Relaxed structures: Co2CuAl3

Films of Co2CuAl3 with (101) faces were cut to different thicknesses. Each has the bulk's composition, and bare surfaces. Indices refer to the conventional cell of the ordered crystal (P4/mmm). On the cubic axes of the simpler crystal in which Co and Cu aren't told apart, (101) is of the type {310}. The in-plane lattice was held at the bulk's, and all atoms relaxed.

The (101) surface of Co2CuAl3 (P4/mmm), 5.4 Å film, spin-polarized, relaxed in PBEsol:
12
Lattice="9.3086 0 0 0 2.8218 0 0 0 17.5074" pbc="T T F"
Al 1.016 1.411 6.494
Co 5.768 0 6.757
Cu 8.304 0 7.115
Al 3.918 1.411 7.413
Co 2.026 0 8.148
Al 6.593 1.411 8.442
Al 0.149 1.411 9.065
Co 4.716 0 9.359
Al 2.824 1.411 10.094
Cu 7.747 0 10.392
Co 0.974 0 10.751
Al 5.727 1.411 11.013

The (101) surface of Co2CuAl3 (P4/mmm), 5.4 Å film, spin-polarized, relaxed in r2SCAN (doubtful):
12
Lattice="9.3152 0 0 0 2.8225 0 0 0 17.5074" pbc="T T F"
Al 1.035 1.411 6.462
Co 5.846 0 6.616
Cu 8.354 0 7.14
Al 3.914 1.411 7.429
Co 1.989 0 8.143
Al 6.584 1.411 8.437
Al 0.163 1.411 9.07
Co 4.758 0 9.364
Al 2.833 1.411 10.079
Cu 7.708 0 10.367
Co 0.901 0 10.891
Al 5.712 1.411 11.045

The (101) surface of Co2CuAl3 (P4/mmm), 8.1 Å film, spin-polarized, relaxed in PBEsol:
18
Lattice="9.3086 0 0 0 2.8218 0 0 0 20.1965" pbc="T T F"
Co 5.705 0 6.618
Al 1.006 1.411 6.59
Cu 8.303 0 7.138
Al 3.893 1.411 7.367
Co 2.047 0 8.253
Al 6.543 1.411 8.293
Al 0.216 1.411 9.171
Co 4.765 0 9.261
Cu 7.598 0 10.098
Al 2.943 1.411 10.098
Co 1.122 0 10.935
Al 5.671 1.411 11.025
Co 3.84 0 11.944
Al 8.652 1.411 11.904
Al 1.994 1.411 12.829
Cu 6.892 0 13.058
Co 0.182 0 13.578
Al 4.881 1.411 13.606

The (101) surface of Co2CuAl3 (P4/mmm), 8.1 Å film, spin-polarized, relaxed in r2SCAN (doubtful):
18
Lattice="9.3152 0 0 0 2.8225 0 0 0 20.1965" pbc="T T F"
Co 5.841 0 6.487
Al 1.083 1.411 6.522
Cu 8.403 0 7.2
Al 3.937 1.411 7.359
Co 2.058 0 8.205
Al 6.56 1.411 8.293
Al 0.25 1.411 9.149
Co 4.811 0 9.248
Cu 7.603 0 10.098
Al 2.945 1.411 10.098
Co 1.08 0 10.948
Al 5.641 1.411 11.047
Al 8.646 1.411 11.903
Co 3.833 0 11.991
Al 1.954 1.411 12.837
Cu 6.803 0 12.996
Co 0.05 0 13.709
Al 4.808 1.411 13.675

The (101) surface of Co2CuAl3 (P4/mmm), 10.8 Å film, relaxed in PBEsol:
24
Lattice="9.3086 0 0 0 2.8218 0 0 0 22.8855" pbc="T T F"
Al 0.973 1.411 6.588
Co 5.67 0 6.694
Cu 8.274 0 7.07
Al 3.844 1.411 7.338
Co 2.003 0 8.268
Al 6.586 1.411 8.323
Co 4.732 0 9.189
Al 0.193 1.411 9.198
Al 2.938 1.411 10.075
Cu 7.615 0 10.178
Al 5.614 1.411 10.937
Co 1.152 0 10.997
Co 3.88 0 11.888
Al 8.725 1.411 11.948
Cu 6.725 0 12.707
Al 2.093 1.411 12.81
Co 0.299 0 13.697
Al 4.838 1.411 13.687
Co 3.028 0 14.617
Al 7.754 1.411 14.563
Al 1.187 1.411 15.548
Cu 6.066 0 15.815
Co 8.67 0 16.191
Al 4.058 1.411 16.297

The (101) surface of Co2CuAl3 (P4/mmm), 10.8 Å film, relaxed in r2SCAN:
24
Lattice="9.3152 0 0 0 2.8225 0 0 0 22.8855" pbc="T T F"
Al 0.974 1.411 6.596
Co 5.651 0 6.698
Cu 8.294 0 7.099
Al 3.84 1.411 7.344
Co 2.001 0 8.274
Al 6.584 1.411 8.315
Co 4.735 0 9.191
Al 0.188 1.411 9.2
Al 2.939 1.411 10.079
Cu 7.611 0 10.17
Al 5.623 1.411 10.943
Co 1.152 0 10.998
Co 3.883 0 11.887
Al 8.727 1.411 11.942
Cu 6.739 0 12.715
Al 2.096 1.411 12.807
Co 0.3 0 13.694
Al 4.847 1.411 13.685
Co 3.034 0 14.611
Al 7.767 1.411 14.57
Al 1.195 1.411 15.542
Cu 6.056 0 15.787
Co 8.7 0 16.188
Al 4.061 1.411 16.29

The (101) surface of Co2CuAl3 (P4/mmm), 13.4 Å film, relaxed in PBEsol:
30
Lattice="9.3086 0 0 0 2.8218 0 0 0 25.5745" pbc="T T F"
Al 0.976 1.411 6.56
Co 5.684 0 6.709
Cu 8.295 0 7.118
Al 3.855 1.411 7.339
Co 1.998 0 8.239
Al 6.586 1.411 8.344
Co 4.732 0 9.2
Al 0.193 1.411 9.188
Al 2.917 1.411 10.047
Cu 7.629 0 10.203
Co 1.127 0 10.996
Al 5.624 1.411 10.953
Co 3.85 0 11.842
Al 8.722 1.411 11.974
Cu 6.742 0 12.787
Al 2.088 1.411 12.787
Al 4.762 1.411 13.6
Co 0.326 0 13.733
Co 3.049 0 14.579
Al 7.86 1.411 14.621
Cu 5.856 0 15.372
Al 1.259 1.411 15.528
Co 8.753 0 16.374
Al 3.983 1.411 16.386
Al 6.899 1.411 17.23
Co 2.178 0 17.336
Al 0.321 1.411 18.235
Cu 5.19 0 18.456
Co 7.8 0 18.865
Al 3.2 1.411 19.014

The (101) surface of Co2CuAl3 (P4/mmm), 13.4 Å film, relaxed in r2SCAN:
30
Lattice="9.3152 0 0 0 2.8225 0 0 0 25.5745" pbc="T T F"
Al 0.978 1.411 6.565
Co 5.665 0 6.708
Cu 8.316 0 7.143
Al 3.85 1.411 7.343
Co 1.995 0 8.247
Al 6.585 1.411 8.335
Co 4.734 0 9.2
Al 0.187 1.411 9.191
Al 2.92 1.411 10.051
Cu 7.626 0 10.191
Co 1.134 0 10.999
Al 5.633 1.411 10.955
Co 3.857 0 11.846
Al 8.723 1.411 11.965
Cu 6.747 0 12.787
Al 2.089 1.411 12.787
Al 4.771 1.411 13.61
Co 0.322 0 13.728
Co 3.045 0 14.575
Al 7.861 1.411 14.62
Cu 5.868 0 15.384
Al 1.259 1.411 15.523
Co 8.76 0 16.375
Al 3.992 1.411 16.383
Al 6.909 1.411 17.24
Co 2.184 0 17.327
Al 0.329 1.411 18.232
Cu 5.178 0 18.431
Co 7.829 0 18.866
Al 3.201 1.411 19.01
